Relaxed structures: GeSiO4

In GeSiO4, every Si atom was replaced by Ti, Sn or Hf. Each began in the structure of GeSiO4, and the atoms and the lattice relaxed within its symmetry.

GeSiO4 (C2), relaxed in r2SCAN (VASP):
{"group": "C2", "cell": {"a": 4.936, "b": 8.91, "c": 8.344, "beta": 90.88}, "sites": [["Ge", "4c", 0.1102, 0.3362, 0.1942], ["O", "2a", 0, 0.3653, 0], ["O", "2b", 0, 0.652, 0.5], ["O", "4c", 0.1367, 0.7009, 0.8032], ["O", "4c", 0.1563, 0.289, 0.6819], ["O", "4c", 0.2452, 0.5039, 0.266], ["Si", "4c", 0.1106, 0.6613, 0.3206]]}

GeTiO4 (C2), relaxed in PBEsol (VASP) (doubtful):
{"group": "C2", "cell": {"a": 5.76, "b": 9.614, "c": 8.933, "beta": 90.89}, "sites": [["Ge", "4c", 0.0026, 0.3335, 0.8187], ["O", "2a", 0, 0.4028, 0], ["O", "2b", 0, 0.7143, 0.5], ["O", "4c", 0.0144, 0.4779, 0.2989], ["O", "4c", 0.2323, 0.2231, 0.2148], ["O", "4c", 0.2426, 0.7415, 0.2128], ["Ti", "4c", 0.0025, 0.6655, 0.6953]]}

GeSnO4 (C2), unstable to distortion according to a learned potential, relaxed in PBEsol (VASP):
{"group": "C2", "cell": {"a": 5.4, "b": 9.397, "c": 9.051, "beta": 93.95}, "sites": [["Ge", "4c", 0.1014, 0.3326, 0.1772], ["O", "2a", 0, 0.3898, 0], ["O", "2b", 0, 0.6858, 0.5], ["O", "4c", 0.1483, 0.3043, 0.7133], ["O", "4c", 0.1926, 0.6894, 0.8349], ["O", "4c", 0.239, 0.9776, 0.7375], ["Sn", "4c", 0.0997, 0.6583, 0.3026]]}

GeTiO4 (C2), held on the lattice of GeSiO4, relaxed in PBEsol (VASP) (doubtful):
{"group": "C2", "cell": {"a": 4.985, "b": 8.914, "c": 8.449, "beta": 91.34}, "sites": [["Ge", "4c", 0.1534, 0.3364, 0.1777], ["O", "2a", 0, 0.3855, 0], ["O", "2b", 0, 0.6447, 0.5], ["O", "4c", 0.0971, 0.3044, 0.6847], ["O", "4c", 0.1147, 0.6916, 0.8349], ["O", "4c", 0.1707, 0.9933, 0.7512], ["Ti", "4c", 0.1526, 0.659, 0.3109]]}

GeTiO4 (C2), held on the lattice of GeSiO4, relaxed in r2SCAN (VASP):
{"group": "C2", "cell": {"a": 4.933, "b": 8.913, "c": 8.339, "beta": 90.83}, "sites": [["Ge", "4c", 0.1659, 0.3374, 0.1769], ["O", "2a", 0, 0.3798, 0], ["O", "2b", 0, 0.6405, 0.5], ["O", "4c", 0.0814, 0.3051, 0.6794], ["O", "4c", 0.1, 0.6934, 0.8372], ["O", "4c", 0.1544, 0.9947, 0.7565], ["Ti", "4c", 0.1658, 0.6592, 0.3114]]}
